Monoclinic BaCoC2O6 from first principles

The starting structure is that of BaMgC2O6 (R-3m), with Mg replaced by Co.

Method
VASP relaxed the atoms and the lattice in PBE+U, with PBE PAW potentials (C, O, Co, Ba_sv_GW), a 520 eV cutoff, Gaussian smearing of 0.05 eV, U = 3.32 eV on Co d and 5×4×3 k-points along the computed cell's own vectors. r2SCAN was run once at that geometry, with no U, from the same starting spins. The spins are collinear and spin–orbit coupling is left out, so no moment has an orbital part. An atom's moment is the part within a sphere round it, so the atoms' moments needn't add up to the cell's. In a test, such moments on V to Ni lay typically 0.2 to 0.4 μB from measured ordered moments. In a test, a search of spin orders like the one below ended with antiparallel spins for three in four known antiferromagnets, and with parallel ones for seven in eight ferromagnets.

Computing times, on virtual CPUs of a shared Intel Xeon server
Method | k-points | Work | Runs | Total CPU time
PBE+U (VASP) | 5×4×3 | 1 cell of 20 atoms, relaxed | 9 | 2.8 h
r2SCAN (VASP) | 5×4×3 | 1 cell of 20 atoms, fixed geometry | 1 | 54 min
A total includes any relaxation, mostly from another method's geometry, and further runs for band edges, spin states, other properties or references, whose cells and meshes can differ.

A machine-learned potential finds that the relaxed structure, once disturbed, distorts and gains about 10 meV per atom or more. The relaxed crystal lies within 0.1 Å of the higher symmetry R-3m. In a test of crystals so near a higher symmetry, about one in twenty had stopped over 1 meV per atom short of its minimum. The PBE+U formation energy is against the pure elements, each relaxed by the same method but with no U on Co. It includes the fitted corrections of Wang et al. (2021) that the Materials Project uses: −0.687 eV for each O and −1.638 eV for each Co. In a test on known compounds, such values lay typically 0.05 eV per atom from measured enthalpies, and over 0.18 in one case of ten. It doesn't show whether the crystal is stable against other compounds.

Structure
The crystal is monoclinic (C2/m). Its 20-atom cell in fractional coordinates:
a, b, c = 5.057, 6.424, 8.157 Å; α, β, γ = 73.13°, 90°, 90°
C 0 0.5166 0.7605
C 0.5 0.9834 0.7395
C 0.5 0.0166 0.2605
C 0 0.4834 0.2395
O 0.222 0.4371 0.8318
O 0.778 0.4371 0.8318
O 0.5 0.8436 0.8902
O 0.278 0.0629 0.6682
O 0.722 0.0629 0.6682
O 0 0.6564 0.6098
O 0.722 0.9371 0.3318
O 0.278 0.9371 0.3318
O 0 0.3436 0.3902
O 0.778 0.5629 0.1682
O 0.222 0.5629 0.1682
O 0.5 0.1564 0.1098
Co 0.5 0.5 0
Co 0 0 0.5
Ba 0 0 0
Ba 0.5 0.5 0.5

Spin moments in μB, in the same order of atoms:
PBE+U: 0.00 0.00 0.00 0.00 0.02 0.02 0.01 −0.02 −0.02 −0.01 −0.02 −0.02 −0.01 0.02 0.02 0.01 2.76 −2.76 0.00 0.00
r2SCAN: 0.00 0.00 0.00 0.00 0.03 0.03 0.01 −0.03 −0.03 −0.01 −0.03 −0.03 −0.01 0.03 0.03 0.01 2.72 −2.72 0.00 0.00

Results
Property | Method and value
Net spin moment of the 20-atom cell | PBE+U gives 0.00 μB, r2SCAN gives 0.00 μB
Formation energy | PBE+U gives −2.165 eV/atom
Volume | PBE+U gives 12.68 Å³ per atom

In PBE+U the state given has antiparallel spins that cancel, and a gap at the computed k-points. Its spins started with sizes of 4 μB on Co. The cell was doubled to hold this order. The crystal was first relaxed from a start with parallel spins, and two other patterns of signs were then tried at that geometry. The lower lay 11 meV per atom of Co below the first state, so it was relaxed in its turn and is the one given. The first had parallel spins, with a net moment of 6.00 μB for this cell. An order that wasn't tried may lie lower. The relaxation kept the symmetry of the atoms and their starting spins. Any distortions of under 0.02 Å were then averaged out. The crystal started in the space group R-3m and ended in C2/m. That change may belong to this one state at 0 K, and need not be seen in a sample.